Relaxed structures: Ge2Sn3ZnO6

Hydrostatic pressure was applied to Ge2Sn3ZnO6. The atoms and the lattice relaxed at each pressure.

Ge2Sn3ZnO6 (P4mm), at 0.5 GPa, relaxed in r2SCAN+rVV10:
{"group": "P4mm", "cell": {"a": 3.734, "c": 13.292}, "sites": [["Ge", "1a", 0, 0, 0.0779], ["Ge", "1a", 0, 0, 0.4147], ["O", "2c", 0, 0.5, 0.0075], ["O", "2c", 0, 0.5, 0.3431], ["O", "2c", 0, 0.5, 0.6496], ["Sn", "1a", 0, 0, 0.7332], ["Sn", "1b", 0.5, 0.5, 0.2525], ["Sn", "1b", 0.5, 0.5, 0.9175], ["Zn", "1b", 0.5, 0.5, 0.6038]]}

Ge2Sn3ZnO6 (P4mm), at 0.5 GPa, relaxed in rVV10:
{"group": "P4mm", "cell": {"a": 3.837, "c": 13.547}, "sites": [["Ge", "1a", 0, 0, 0.0789], ["Ge", "1a", 0, 0, 0.4196], ["O", "2c", 0, 0.5, 0.0076], ["O", "2c", 0, 0.5, 0.3475], ["O", "2c", 0, 0.5, 0.6431], ["Sn", "1a", 0, 0, 0.7275], ["Sn", "1b", 0.5, 0.5, 0.2588], ["Sn", "1b", 0.5, 0.5, 0.9194], ["Zn", "1b", 0.5, 0.5, 0.5995]]}

Ge2Sn3ZnO6 (P4mm), at 1 GPa, relaxed in r2SCAN+rVV10:
{"group": "P4mm", "cell": {"a": 3.729, "c": 13.139}, "sites": [["Ge", "1a", 0, 0, 0.0786], ["Ge", "1a", 0, 0, 0.4165], ["O", "2c", 0, 0.5, 0.0074], ["O", "2c", 0, 0.5, 0.3442], ["O", "2c", 0, 0.5, 0.6487], ["Sn", "1a", 0, 0, 0.7332], ["Sn", "1b", 0.5, 0.5, 0.2526], ["Sn", "1b", 0.5, 0.5, 0.9164], ["Zn", "1b", 0.5, 0.5, 0.602]]}

Ge2Sn3ZnO6 (P4mm), at 1 GPa, relaxed in rVV10:
{"group": "P4mm", "cell": {"a": 3.832, "c": 13.383}, "sites": [["Ge", "1a", 0, 0, 0.0797], ["Ge", "1a", 0, 0, 0.4211], ["O", "2c", 0, 0.5, 0.0076], ["O", "2c", 0, 0.5, 0.3483], ["O", "2c", 0, 0.5, 0.6423], ["Sn", "1a", 0, 0, 0.7278], ["Sn", "1b", 0.5, 0.5, 0.2585], ["Sn", "1b", 0.5, 0.5, 0.9185], ["Zn", "1b", 0.5, 0.5, 0.598]]}

Ge2Sn3ZnO6 (P4mm), at 2 GPa, relaxed in r2SCAN+rVV10:
{"group": "P4mm", "cell": {"a": 3.72, "c": 12.909}, "sites": [["Ge", "1a", 0, 0, 0.0798], ["Ge", "1a", 0, 0, 0.4189], ["O", "2c", 0, 0.5, 0.0076], ["O", "2c", 0, 0.5, 0.3456], ["O", "2c", 0, 0.5, 0.6475], ["Sn", "1a", 0, 0, 0.7334], ["Sn", "1b", 0.5, 0.5, 0.2523], ["Sn", "1b", 0.5, 0.5, 0.9149], ["Zn", "1b", 0.5, 0.5, 0.5994]]}

Ge2Sn3ZnO6 (P4mm), at 2 GPa, relaxed in rVV10:
{"group": "P4mm", "cell": {"a": 3.823, "c": 13.115}, "sites": [["Ge", "1a", 0, 0, 0.0811], ["Ge", "1a", 0, 0, 0.4233], ["O", "2c", 0, 0.5, 0.0077], ["O", "2c", 0, 0.5, 0.3492], ["O", "2c", 0, 0.5, 0.6415], ["Sn", "1a", 0, 0, 0.7286], ["Sn", "1b", 0.5, 0.5, 0.2576], ["Sn", "1b", 0.5, 0.5, 0.9168], ["Zn", "1b", 0.5, 0.5, 0.5958]]}
